Crystal record: Bi4Sb2SeTe8 (Cm)

The starting structure is that of Bi2Te3 (R-3m), with 1/3 of the Bi replaced by Sb and 1/9 of the Te replaced by Se in one ordered arrangement.

Method
Structure relaxed by r2SCAN+D3(BJ) in the program VASP. Also run on that structure: the hybrid HSE06+D3(BJ) (VASP). Relaxed separately: rev-vdW-DF2 (VASP).

Computing times, on virtual CPUs of a shared Intel Xeon server
Method | k-points | One run
r2SCAN+D3(BJ) (VASP) | 5×2×5 | not given
r2SCAN+D3(BJ) (GPAW) | 5×2×5 | 33 min on 8 CPUs
rev-vdW-DF2 (VASP) | 5×2×5 | not given
HSE06+D3(BJ) (VASP) | 3×1×3 | not given
sX-LDA (VASP) | 3×1×3 | not given
One run is the wall time to compute the 15-atom cell from scratch, at fixed geometry with those k-points, plus any analysis of its bands, orbitals and charges, which differs between methods.

Spin-orbit coupling is left out of the properties listed below, though the crystal holds Bi, Sb and Te.

Structure
data_Bi4Sb2SeTe8
_symmetry_space_group_name_H-M 'Cm'
_symmetry_Int_Tables_number 8
_cell_length_a 22.502
_cell_length_b 4.322
_cell_length_c 10.737
_cell_angle_alpha 90
_cell_angle_beta 103.51
_cell_angle_gamma 90
loop_
_atom_site_label
_atom_site_fract_x
_atom_site_fract_y
_atom_site_fract_z
Se1 0.4123 0 0.6617
Sb1 0.4666 0 0.1936
Sb2 0.5298 0 0.808
Te1 0.7377 0 0.6355
Te2 0.9999 0 0.0029
Te3 0.9301 0 0.3541
Te4 0.0656 0 0.6469
Te5 0.3344 0 0.9915
Te6 0.2649 0 0.3598
Te7 0.665 0 0.998
Te8 0.5918 0 0.3593
Bi1 0.7995 0 0.1906
Bi2 0.8703 0 0.8012
Bi3 0.1328 0 0.1952
Bi4 0.1993 0 0.8015

Stability
At 0 K, the machine-learned potential SevenNet-0+D3(BJ) finds no imaginary vibration in a supercell of 60 atoms.

Properties
Property | r2SCAN+D3(BJ) | HSE06+D3(BJ) | rev-vdW-DF2
Band gap (eV) | 0.62 | 0.78 | 0.24
Formation energy (eV/atom) | −0.233 | n/a | −0.201
Volume per atom (Å³) | 33.85 | n/a | 33.73
Harmonic-mean electron mass (m_e) | 0.134 | n/a | n/a

In r2SCAN+D3(BJ) the gap is direct; the valence edge is mainly Te p; the conduction edge is mainly Bi p and Te s.